Crystal record: SrMg5Pb2O (Cm)

SrMg5Pb2O was built from Ca6Sn2O (P-3m1) by replacing Ca by Sr, then replacing 83.3% of the Sr by Mg in an ordered pattern, then replacing Sn by Pb.

PBEsol: plane-wave DFT (our DFT code), gave the structure
HSE06: hybrid DFT (our DFT code), relaxed for itself
MACE-MPA-0: machine-learned potential, relaxed for itself
rMS-RPBEl: meta-GGA DFT (VASP), relaxed for itself

Computing times, on virtual CPUs of a shared AMD EPYC server
Method | k-points | One run
PBEsol (our DFT code) | 6×6×7 | 95 s on 1 CPU
rMS-RPBEl (VASP) | 6×6×7 | not given
r2SCAN (VASP) | 6×6×7 | not given
HSE06 (our DFT code) | 6×6×7 | 2.8 min on 8 CPUs
MACE-MPA-0 | n/a | under 1 s on 1 CPU
One run is the wall time to compute the 9-atom cell from scratch, at fixed geometry with those k-points, plus any analysis of its bands, orbitals and charges, which differs between methods.

HSE06 tends to make a metal's bands too wide and its moments too large, so a GGA is often nearer to measurement. rMS-RPBEl is a regularised meta-GGA “made simple”, meant for molecules on metals. The density of states is a broadened average over interpolated bands, and can be 20% or more from the value at the Fermi level itself.

The crystal is monoclinic (Cm). Its primitive cell in POSCAR format:
SrMg5Pb2O
1.0
6.6501 -0.0885 -0.1569
-3.4016 5.7149 0.1569
-0.1274 0.0736 5.2762
O Mg Sr Pb
1 5 1 2
Direct
0.0128 0.9872 0.0115
0.1669 0.8331 0.2573
0.1743 0.3066 0.2441
0.8398 0.6999 0.7591
0.6934 0.8257 0.2441
0.3001 0.1602 0.7591
0.8185 0.1815 0.7424
0.3366 0.6634 0.7571
0.6575 0.3425 0.2253

Formation energy (eV/atom): PBEsol gives −0.621, HSE06 gives −0.609, MACE-MPA-0 gives −0.628, rMS-RPBEl gives −0.572
Volume per atom (Å³): PBEsol gives 22.09, HSE06 gives 22.63, MACE-MPA-0 gives 22.63, rMS-RPBEl gives 23.17
Density of states at E_F (states/eV per atom): PBEsol gives 0.30, HSE06 gives 0.19, rMS-RPBEl gives 0.29

It has no band gap in PBEsol. It has none in HSE06 either.

At 0 K, MACE-MPA-0 finds almost no stiffness against one strain.